Relaxed structures: Si2N2O

Hydrostatic pressure was applied to Si2N2O. The atoms and the lattice relaxed at each pressure.

Si2N2O (Cmc21), at 16 GPa, relaxed in PBEsol (Quantum ESPRESSO):
{"group": "Cmc2_1", "cell": {"a": 8.548, "b": 5.139, "c": 4.673}, "sites": [["N", "8b", 0.1907, 0.1353, 0.1319], ["O", "4a", 0, 0.2892, 0.6846], ["Si", "8b", 0.1684, 0.1684, 0.7722]]}
